Crystal record: Sr2PdPtCd6 (Amm2)

This crystal was modelled from SrPdSn3 (I4mm) by replacing 50% of the Pd by Pt in an ordered pattern, then replacing Sn by Cd.

How was it computed?
The geometry is from r2SCAN (500 eV cutoff) under symmetry constraints. Values from the hybrid HSE06 and PBEsol follow a separate relaxation.

Computing times, on virtual CPUs of a shared Intel Xeon server
Method | k-points | One run
r2SCAN | 5×5×4 | 3.3 min on 2 CPUs
PBEsol | 5×5×4 | 4.4 min on 2 CPUs
r2SCAN+SOC | 5×5×4 | 9 min on 2 CPUs
HSE06 | 5×5×4 | 2.9 min on 8 CPUs
One run is the wall time to compute the 10-atom cell from scratch, at fixed geometry with those k-points, plus any analysis of its bands, orbitals and charges, which differs between methods.

The cell's proportions changed by 29% as it relaxed. HSE06 tends to make a metal's bands too wide and its moments too large, so a GGA is often nearer to measurement. The density of states is a broadened average over interpolated bands, and can be 20% or more from the value at the Fermi level itself.

Where are the atoms?
The crystal is orthorhombic (Amm2). Its primitive cell in POSCAR format:
Sr2PdPtCd6
1.0
-2.2074 -2.2074 6.3764
2.2074 2.2074 6.3764
-4.3795 4.3795 0
Sr Pt Pd Cd
2 1 1 6
Direct
0.975 0.975 0
0.4741 0.4741 0.5
0.3866 0.3866 0
0.8856 0.8856 0.5
0.0968 0.0968 0.5
0.5967 0.5967 0
0.5015 0.0001 0.75
0.0001 0.5015 0.25
0.0001 0.5015 0.75
0.5015 0.0001 0.25

What does the calculation predict?
Property | r2SCAN | HSE06 | PBEsol
Formation energy (eV/atom) | −0.436 | −0.440 | −0.374
Volume per atom (Å³) | 24.66 | 25.24 | 23.84
Bulk modulus (GPa) | n/a | n/a | 56
Density of states at E_F (states/eV per atom) | 0.47 | 0.44 | 0.51
Shear modulus (GPa) | n/a | n/a | 18
Debye temperature from elasticity (K) | n/a | n/a | 176

It has no band gap in r2SCAN. It has none in HSE06 either. With 7×7×6 k-points in place of 5×5×4, r2SCAN gives a density of states at E_F of 0.43 states/eV per atom.

What is known of its stability?
At 0 K, r2SCAN finds no imaginary vibration at the zone centre.